Computed properties of LuMnRh2 (Pmmm)

This crystal was derived from ScMnRh2 (P4/mmm) by replacing Sc by Ti, then replacing Ti by Lu.

How was it computed?
We optimised the atoms and lattice with plane-wave PBEsol in GPAW, keeping the symmetry. We then ran r2SCAN (VASP) and MS0 (VASP) on the result. For comparison we relaxed it with the machine-learned potential PET-OMat-S.

Computing times, on virtual CPUs of a shared AMD EPYC server
Method | k-points | One run
PBEsol (GPAW) | 11×10×5 | 6.5 min on 8 CPUs
r2SCAN (VASP) | 11×10×5 | not given
MS0 (VASP) | 11×10×5 | not given
PET-OMat-S | n/a | under 1 s on 1 CPU
PBEsol+DMFT (w2dynamics) | 12×10×10 | not given
One run is the wall time to compute the 8-atom cell from scratch, at fixed geometry with those k-points, plus any analysis of its bands, orbitals and charges, which differs between methods. DMFT's k-points and times are for primitive cells, which can have fewer atoms, and one run covers its bands and all the iterations of its loop.

To within 0.02 Å, the relaxed crystal has the higher symmetry P4/mmm. In a test of crystals so near a higher symmetry, about one in twenty had stopped over 1 meV per atom short of its minimum. The formation energy's elemental references include antiferromagnetic fcc Mn. MS0 is the first meta-GGA “made simple”. The density of states is a broadened average over interpolated bands, and can be 20% or more from the value at the Fermi level itself. Bulk LuMnRh2 was computed with one antiparallel order, which can lower its symmetry. At its relaxed geometry under PBEsol, the parallel order ends about 15 meV per magnetic atom higher, and no other order was tried.

Where are the atoms?
The crystal is orthorhombic (Pmmm). Its 8-atom cell in fractional coordinates:
a, b, c = 3.334, 4.352, 8.737 Å; α, β, γ = 90°, 90°, 90°
Lu 0 0 0
Lu 0 0 0.5
Mn 0 0.5 0.25
Mn 0 0.5 0.75
Rh 0.5 0 0.25
Rh 0.5 0.5 0
Rh 0.5 0 0.75
Rh 0.5 0.5 0.5

What does the calculation predict?
Property | Method and value
Formation energy (eV/atom) | PBEsol gives −0.463, PET-OMat-S gives −0.594
Volume per atom (Å³) | PBEsol gives 15.84, PET-OMat-S gives 16.31
Bulk modulus (GPa) | PET-OMat-S gives 133
Density of states within 0.4 eV of E_F (states/eV per atom) | PBEsol gives 0.55, r2SCAN gives 0.43, MS0 gives 0.48

It has no band gap in PBEsol, and the states at the Fermi level are mainly Rh d and Mn d. Dynamical mean-field theory (PBEsol+DMFT in w2dynamics; U = 6 eV and J = 0.76 eV on Mn d; U = 4.5 eV and J = 0.67 eV on Rh d; no 4f states) describes the paramagnet at 600 K. Such results depend on U and J. The paramagnet is a bad metal, in which d electrons of Mn scatter too strongly to form quasiparticles, so it has no mass enhancement. It has unscreened d moments of up to 4.0 μB.

What is known of its stability?
At 0 K, PET-OMat-S finds no imaginary vibration in a supercell of 64 atoms.